Relaxed structures: AuCuSn2

Films of AuCuSn2 with (010) faces were cut to different thicknesses. Each has the bulk's composition, and bare surfaces. Indices refer to the conventional cell of the ordered crystal (Pnnm). On the hexagonal axes of the simpler crystal in which Cu and Au aren't told apart, (010) is of the type {10-10}. The in-plane lattice was held at the bulk's, and all atoms relaxed.

AuCuSn2 (Pnnm), relaxed in LDA (VASP):
{"group": "Pnnm", "cell": {"a": 5.187, "b": 7.211, "c": 4.271}, "sites": [["Au", "2d", 0, 0.5, 0.5], ["Cu", "2a", 0, 0, 0], ["Sn", "4g", 0.2314, 0.8417, 0.5]]}

The (010) surface of AuCuSn2 (Pnnm), 3.6 Å film, relaxed in LDA (VASP):
4
Lattice="4.271 0 0 0 5.1868 0 0 0 15.2824" pbc="T T F"
Sn 0 3.798 6.738
Au 2.136 0 7.641
Cu 2.136 2.593 7.641
Sn 0 1.388 8.544

The (010) surface of AuCuSn2 (Pnnm), 7.2 Å film, relaxed in LDA (VASP):
8
Lattice="4.271 0 0 0 5.1868 0 0 0 18.8871" pbc="T T F"
Sn 0 3.756 6.721
Au 2.136 0.031 7.63
Cu 2.136 2.632 7.796
Sn 0 1.361 8.701
Sn 2.136 3.954 10.186
Cu 0 0.039 11.091
Au 0 2.624 11.257
Sn 2.136 1.163 12.166

The (010) surface of AuCuSn2 (Pnnm), 10.8 Å film, relaxed in LDA (VASP):
12
Lattice="4.271 0 0 0 5.1868 0 0 0 22.4918" pbc="T T F"
Sn 0 4.012 6.611
Au 2.136 0.186 7.745
Cu 2.136 2.796 7.692
Sn 0 1.628 8.657
Sn 2.136 4.018 10.152
Cu 0 0 11.246
Au 0 2.593 11.246
Sn 2.136 1.169 12.34
Sn 0 3.559 13.835
Au 2.136 5.001 14.747
Cu 2.136 2.39 14.799
Sn 0 1.175 15.881

The (010) surface of AuCuSn2 (Pnnm), 14.4 Å film, relaxed in LDA (VASP):
16
Lattice="4.271 0 0 0 5.1868 0 0 0 26.0965" pbc="T T F"
Sn 0 3.806 6.634
Au 2.136 0.05 7.674
Cu 2.136 2.645 7.748
Sn 0 1.424 8.709
Sn 2.136 3.963 10.126
Cu 0 5.153 11.238
Au 0 2.538 11.253
Sn 2.136 1.167 12.4
Sn 0 3.76 13.697
Au 2.136 5.132 14.843
Cu 2.136 2.559 14.859
Sn 0 1.37 15.97
Sn 2.136 4.018 17.387
Cu 0 0.052 18.348
Au 0 2.644 18.422
Sn 2.136 1.212 19.463
